Relaxed structures: BaSrAl4O8

In BaSrAl4O8, a fraction x of the Al atoms was replaced by Ga. Every composition used one cell of 14 atoms with 4 of these sites, and the atoms and the lattice relaxed.

BaSrAl4O8 (P-31m), relaxed in LDA (VASP):
{"group": "P-31m", "cell": {"a": 5.215, "c": 7.814}, "sites": [["Al", "4h", "1/3", "2/3", 0.2228], ["Ba", "1a", 0, 0, 0], ["O", "2c", "1/3", "2/3", 0], ["O", "6k", 0, 0.3568, 0.2885], ["Sr", "1b", 0, 0, 0.5]]}

BaSrAl4O8 (P-31m), relaxed in r2SCAN+D4 (our DFT code):
{"group": "P-31m", "cell": {"a": 5.258, "c": 7.872}, "sites": [["Al", "4h", "1/3", "2/3", 0.2218], ["Ba", "1a", 0, 0, 0], ["O", "2c", "1/3", "2/3", 0], ["O", "6k", 0, 0.3623, 0.2879], ["Sr", "1b", 0, 0, 0.5]]}

BaSrAl4O8 (P-31m), relaxed in rMS-RPBEl (VASP):
{"group": "P-31m", "cell": {"a": 5.325, "c": 8.053}, "sites": [["Al", "4h", "1/3", "2/3", 0.2188], ["Ba", "1a", 0, 0, 0], ["O", "2c", "1/3", "2/3", 0], ["O", "6k", 0, 0.3647, 0.2852], ["Sr", "1b", 0, 0, 0.5]]}

BaSrAl3GaO8 (P3), relaxed in PBEsol (our DFT code):
{"group": "P3", "cell": {"a": 5.28, "c": 7.956}, "sites": [["Al", "1b", "1/3", "2/3", 0.7758], ["Al", "1c", "2/3", "1/3", 0.2197], ["Al", "1c", "2/3", "1/3", 0.7787], ["Ba", "1a", 0, 0, 0.0014], ["Ga", "1b", "1/3", "2/3", 0.2245], ["O", "1b", "1/3", "2/3", 0.9949], ["O", "1c", "2/3", "1/3", 0.9996], ["O", "3d", 0.3522, 0.0113, 0.289], ["O", "3d", 0.3615, 0.3608, 0.7113], ["Sr", "1a", 0, 0, 0.5042]]}

BaSrAl3GaO8 (P3), relaxed in r2SCAN+D4 (our DFT code):
{"group": "P3", "cell": {"a": 5.285, "c": 7.924}, "sites": [["Al", "1b", "1/3", "2/3", 0.7754], ["Al", "1c", "2/3", "1/3", 0.2202], ["Al", "1c", "2/3", "1/3", 0.7784], ["Ba", "1a", 0, 0, 0.0011], ["Ga", "1b", "1/3", "2/3", 0.2248], ["O", "1b", "1/3", "2/3", 0.9948], ["O", "1c", "2/3", "1/3", 0.9997], ["O", "3d", 0.3559, 0.0113, 0.2891], ["O", "3d", 0.3656, 0.3649, 0.7114], ["Sr", "1a", 0, 0, 0.5042]]}

BaSrAl3GaO8 (P3), relaxed in rMS-RPBEl (VASP):
{"group": "P3", "cell": {"a": 5.35, "c": 8.108}, "sites": [["Al", "1b", "1/3", "2/3", 0.7787], ["Al", "1c", "2/3", "1/3", 0.2168], ["Al", "1c", "2/3", "1/3", 0.7814], ["Ba", "1a", 0, 0, 0.0015], ["Ga", "1b", "1/3", "2/3", 0.2215], ["O", "1b", "1/3", "2/3", 0.9952], ["O", "1c", "2/3", "1/3", 0.9995], ["O", "3d", 0.3582, 0.0111, 0.2864], ["O", "3d", 0.3677, 0.367, 0.7141], ["Sr", "1a", 0, 0, 0.5039]]}

BaSrAl2Ga2O8 (P-3), relaxed in PBEsol (our DFT code):
{"group": "P-3", "cell": {"a": 5.306, "c": 8.016}, "sites": [["Al", "2d", "1/3", "2/3", 0.7774], ["Ba", "1a", 0, 0, 0], ["Ga", "2d", "1/3", "2/3", 0.2235], ["O", "2d", "1/3", "2/3", 0.995], ["O", "6g", 0.0101, 0.6557, 0.7103], ["Sr", "1b", 0, 0, 0.5]]}

BaSrAl2Ga2O8 (P-3), relaxed in LDA (VASP):
{"group": "P-3", "cell": {"a": 5.263, "c": 7.926}, "sites": [["Al", "2d", "1/3", "2/3", 0.7764], ["Ba", "1a", 0, 0, 0], ["Ga", "2d", "1/3", "2/3", 0.2244], ["O", "2d", "1/3", "2/3", 0.9952], ["O", "6g", 0.0098, 0.6568, 0.71], ["Sr", "1b", 0, 0, 0.5]]}

BaSrAl2Ga2O8 (P-3), relaxed in r2SCAN+D4 (our DFT code):
{"group": "P-3", "cell": {"a": 5.312, "c": 7.982}, "sites": [["Al", "2d", "1/3", "2/3", 0.7768], ["Ba", "1a", 0, 0, 0], ["Ga", "2d", "1/3", "2/3", 0.2238], ["O", "2d", "1/3", "2/3", 0.9947], ["O", "6g", 0.0102, 0.652, 0.7102], ["Sr", "1b", 0, 0, 0.5]]}

BaSrAl2Ga2O8 (P-3), relaxed in rMS-RPBEl (VASP):
{"group": "P-3", "cell": {"a": 5.376, "c": 8.161}, "sites": [["Al", "2d", "1/3", "2/3", 0.7808], ["Ba", "1a", 0, 0, 0], ["Ga", "2d", "1/3", "2/3", 0.222], ["O", "2d", "1/3", "2/3", 0.9959], ["O", "6g", 0.0104, 0.6498, 0.7125], ["Sr", "1b", 0, 0, 0.5]]}

BaSrAlGa3O8 (P3), relaxed in PBEsol (our DFT code):
{"group": "P3", "cell": {"a": 5.335, "c": 8.069}, "sites": [["Al", "1a", 0, 0, 0.2222], ["Ba", "1b", "1/3", "2/3", 0.9982], ["Ga", "1a", 0, 0, 0.7786], ["Ga", "1c", "2/3", "1/3", 0.2265], ["Ga", "1c", "2/3", "1/3", 0.7742], ["O", "1a", 0, 0, 0.0055], ["O", "1c", "2/3", "1/3", 0.0001], ["O", "3d", 0.3225, 0.0134, 0.2904], ["O", "3d", 0.3322, 0.3279, 0.7093], ["Sr", "1b", "1/3", "2/3", 0.4956]]}

BaSrAlGa3O8 (P3), relaxed in r2SCAN+D4 (our DFT code):
{"group": "P3", "cell": {"a": 5.341, "c": 8.034}, "sites": [["Al", "1a", 0, 0, 0.2228], ["Ba", "1b", "1/3", "2/3", 0.9986], ["Ga", "1a", 0, 0, 0.7782], ["Ga", "1c", "2/3", "1/3", 0.2269], ["Ga", "1c", "2/3", "1/3", 0.7736], ["O", "1a", 0, 0, 0.0057], ["O", "1c", "2/3", "1/3", 0], ["O", "3d", 0.3224, 0.0171, 0.2905], ["O", "3d", 0.3321, 0.3243, 0.709], ["Sr", "1b", "1/3", "2/3", 0.4957]]}

BaSrAlGa3O8 (P3), relaxed in rMS-RPBEl (VASP):
{"group": "P3", "cell": {"a": 5.408, "c": 8.214}, "sites": [["Al", "1a", 0, 0, 0.2196], ["Ba", "1b", "1/3", "2/3", 0.998], ["Ga", "1a", 0, 0, 0.7811], ["Ga", "1c", "2/3", "1/3", 0.2236], ["Ga", "1c", "2/3", "1/3", 0.7772], ["O", "1a", 0, 0, 0.0053], ["O", "1c", "2/3", "1/3", 0.0001], ["O", "3d", 0.3227, 0.0198, 0.2881], ["O", "3d", 0.3322, 0.3219, 0.7117], ["Sr", "1b", "1/3", "2/3", 0.4958]]}

BaSrGa4O8 (P-31m), relaxed in LDA (VASP):
{"group": "P-31m", "cell": {"a": 5.315, "c": 8.035}, "sites": [["Ba", "1a", 0, 0, 0], ["Ga", "4h", "1/3", "2/3", 0.2255], ["O", "2c", "1/3", "2/3", 0], ["O", "6k", 0, 0.3397, 0.2914], ["Sr", "1b", 0, 0, 0.5]]}

BaSrGa4O8 (P-31m), relaxed in r2SCAN+D4 (our DFT code):
{"group": "P-31m", "cell": {"a": 5.37, "c": 8.092}, "sites": [["Ba", "1a", 0, 0, 0], ["Ga", "4h", "1/3", "2/3", 0.2253], ["O", "2c", "1/3", "2/3", 0], ["O", "6k", 0, 0.3445, 0.2916], ["Sr", "1b", 0, 0, 0.5]]}

BaSrGa4O8 (P-31m), relaxed in rMS-RPBEl (VASP):
{"group": "P-31m", "cell": {"a": 5.441, "c": 8.261}, "sites": [["Ba", "1a", 0, 0, 0], ["Ga", "4h", "1/3", "2/3", 0.2225], ["O", "2c", "1/3", "2/3", 0], ["O", "6k", 0, 0.3474, 0.2895], ["Sr", "1b", 0, 0, 0.5]]}
